Trigonal Y2In2GaN5 from first principles

Y2In2GaN5 was modelled from Y2Sc2AlN5 (R-3m; itself made from ScN by substitution) by replacing Sc by In, then replacing Al by Ga.

Method
Structure relaxed by HSE06 in our DFT code. Relaxed separately: r2SCAN (our DFT code) and the machine-learned potential PET-OMAD-S.

Computing times, on virtual CPUs of a shared AMD EPYC server
Method | k-points | One run
HSE06 (our DFT code) | 9×9×9 | 32 s on 12 CPUs
r2SCAN (our DFT code) | 9×9×9 | 80 s on 1 CPU
r2SCAN+rVV10 (our DFT code) | 9×9×9 | 40 s on 1 CPU
MS-PBEl (VASP) | 9×9×9 | not given
HISS (our DFT code) | 5×5×5 | 35 s on 2 CPUs
PET-OMAD-S | n/a | under 1 s on 1 CPU
One run is the wall time to compute the 10-atom cell from scratch, at fixed geometry with those k-points, plus any analysis of its bands, orbitals and charges, which differs between methods. Semilocal runs correct the energies, forces and stresses of HISS (our DFT code) for a coarse k-mesh, and a single run's time leaves them out.

Structure
The crystal is trigonal (R-3m). Its primitive cell in POSCAR format:
Y2In2GaN5
1.0
1.6644 2.8828 0
-1.6644 2.8828 0
0 -1.9218 13.1456
N Ga In Y
5 1 2 2
Direct
0.0991 0.0991 0.2973
0.6959 0.6959 0.0877
0.3041 0.3041 0.9123
0.9009 0.9009 0.7027
0.5 0.5 0.5
0 0 0
0.7995 0.7995 0.3986
0.2005 0.2005 0.6014
0.3975 0.3975 0.1925
0.6025 0.6025 0.8075

Y has 6 N at 2.36 Å; In has 6 N at 2.34 Å; Ga has 6 N at 2.24 Å.

Properties
Property | Method and value
Band gap (eV) | HSE06 gives 2.33, r2SCAN gives 1.66
Formation energy (eV/atom) | HSE06 gives −0.584, r2SCAN gives −0.741, PET-OMAD-S gives −0.687
Volume per atom (Å³) | HSE06 gives 12.61, r2SCAN gives 12.75, PET-OMAD-S gives 12.58
Bulk modulus (GPa) | PET-OMAD-S gives 167
Harmonic-mean electron mass (m_e) | r2SCAN gives 0.172
Harmonic-mean hole mass (m_e) | r2SCAN gives 0.68

In HSE06 the gap is indirect. The hybrid HISS in our DFT code disagrees on the band gap, giving 3.24 eV.

Stability
At 0 K, HSE06 finds no imaginary vibration at the zone centre.